Relaxed structures: Ta2AsP

A uniaxial stress strained Ta2AsP along [100]. Positive strain is tensile. Indices refer to the conventional cell of the ordered crystal (Imm2). On the tetragonal axes of the simpler crystal in which P and As aren't told apart, [100] is of the type <100>. The atoms and the rest of the lattice relaxed, so that the only stress is the imposed one.

Ta2AsP (Imm2), +0.75% uniaxial strain along [100], relaxed in PBE (GPAW):
{"group": "Imm2", "cell": {"a": 3.406, "b": 3.411, "c": 11.581}, "sites": [["As", "2b", 0, 0.5, 0.8335], ["P", "2a", 0, 0, 0.5832], ["Ta", "2a", 0, 0, 0.0057], ["Ta", "2b", 0, 0.5, 0.2456]]}

Ta2AsP (Imm2), +1.5% uniaxial strain along [100], relaxed in PBE (GPAW):
{"group": "Imm2", "cell": {"a": 3.401, "b": 3.431, "c": 11.562}, "sites": [["As", "2b", 0, 0.5, 0.1667], ["P", "2a", 0, 0, 0.9167], ["Ta", "2a", 0, 0, 0.494], ["Ta", "2b", 0, 0.5, 0.7546]]}

Ta2AsP (Imm2), +2.25% uniaxial strain along [100], relaxed in PBE (GPAW):
{"group": "Imm2", "cell": {"a": 3.391, "b": 3.457, "c": 11.543}, "sites": [["As", "2a", 0, 0, 0.167], ["P", "2b", 0, 0.5, 0.9166], ["Ta", "2a", 0, 0, 0.7547], ["Ta", "2b", 0, 0.5, 0.4938]]}

Ta2AsP (Imm2), +2.25% uniaxial strain along [100], other dimensions held, relaxed in PBE (GPAW):
{"group": "Imm2", "cell": {"a": 3.421, "b": 3.457, "c": 11.602}, "sites": [["As", "2b", 0, 0.5, 0.1668], ["P", "2a", 0, 0, 0.9167], ["Ta", "2a", 0, 0, 0.4939], ["Ta", "2b", 0, 0.5, 0.7546]]}
